Computed properties of GeIn2Te4 (R-3m)

The starting structure is that of GeSb2Te4 (R-3m), with Sb replaced by In.

We optimised the atoms and lattice with plane-wave PBEsol in VASP, keeping the symmetry. For comparison we relaxed it with the machine-learned potential PET-MAD-S 1.6.

Computing times, on virtual CPUs of a shared AMD EPYC server
Method | k-points | One run
PBEsol (VASP) | 11×11×11 | 1.9 min on 8 CPUs
PET-MAD-S 1.6 | n/a | under 1 s on 1 CPU
One run is the wall time to compute the 7-atom cell from scratch, at fixed geometry with those k-points, plus any analysis of its bands, orbitals and charges, which differs between methods.

A machine-learned potential finds that this structure, once disturbed, distorts and gains at least 25 meV per atom. The density of states is a broadened average over interpolated bands, and can be 20% or more from the value at the Fermi level itself.

data_GeIn2Te4
_symmetry_space_group_name_H-M 'R-3m'
_symmetry_Int_Tables_number 166
_cell_length_a 4.178
_cell_length_b 4.178
_cell_length_c 39.08
_cell_angle_alpha 90
_cell_angle_beta 90
_cell_angle_gamma 120
loop_
_atom_site_label
_atom_site_fract_x
_atom_site_fract_y
_atom_site_fract_z
Ge1 0 0 0
In1 0 0 0.1411
Te1 0 0 0.4319
Te2 0 0 0.2928

Formation energy (eV/atom): PBEsol gives −0.069, PET-MAD-S 1.6 gives −0.098
Volume per atom (Å³): PBEsol gives 28.14, PET-MAD-S 1.6 gives 29.79
Density of states at E_F (states/eV per atom): PBEsol gives 0.54
Highest phonon at Γ (cm⁻¹): PET-MAD-S 1.6 gives 158

It has no band gap in PBEsol, and the states at the Fermi level are mainly Te p. r2SCAN in the program VASP has no result, as it relaxes the crystal to another structure.

At 0 K, local-orbital LDA in the program CP2K finds no imaginary vibration at the zone centre, though PET-MAD-S 1.6 finds a vibration that is very soft or unstable.